Relaxed structures: TiWN2

Biaxial strain was applied to TiWN2 in the (0001) plane. Positive strain is tensile. The atoms and the rest of the lattice relaxed, so that the only stress is the imposed one.

TiWN2 (P-6m2), -1% biaxial strain in the (0001) plane, relaxed in PBEsol (VASP):
{"group": "P-6m2", "cell": {"a": 2.838, "c": 5.458}, "sites": [["N", "2g", 0, 0, 0.2561], ["Ti", "1e", "2/3", "1/3", 0], ["W", "1d", "1/3", "2/3", 0.5]]}

TiWN2 (P-6m2), +1% biaxial strain in the (0001) plane, relaxed in PBEsol (VASP):
{"group": "P-6m2", "cell": {"a": 2.896, "c": 5.388}, "sites": [["N", "2g", 0, 0, 0.2558], ["Ti", "1e", "2/3", "1/3", 0], ["W", "1d", "1/3", "2/3", 0.5]]}

TiWN2 (P-6m2), +2% biaxial strain in the (0001) plane, relaxed in PBEsol (VASP):
{"group": "P-6m2", "cell": {"a": 2.924, "c": 5.353}, "sites": [["N", "2g", 0, 0, 0.2556], ["Ti", "1e", "2/3", "1/3", 0], ["W", "1d", "1/3", "2/3", 0.5]]}

TiWN2 (P-6m2), +2% biaxial strain in the (0001) plane, other dimensions held, relaxed in PBEsol (VASP):
{"group": "P-6m2", "cell": {"a": 2.924, "c": 5.423}, "sites": [["N", "2g", 0, 0, 0.2572], ["Ti", "1e", "2/3", "1/3", 0], ["W", "1d", "1/3", "2/3", 0.5]]}
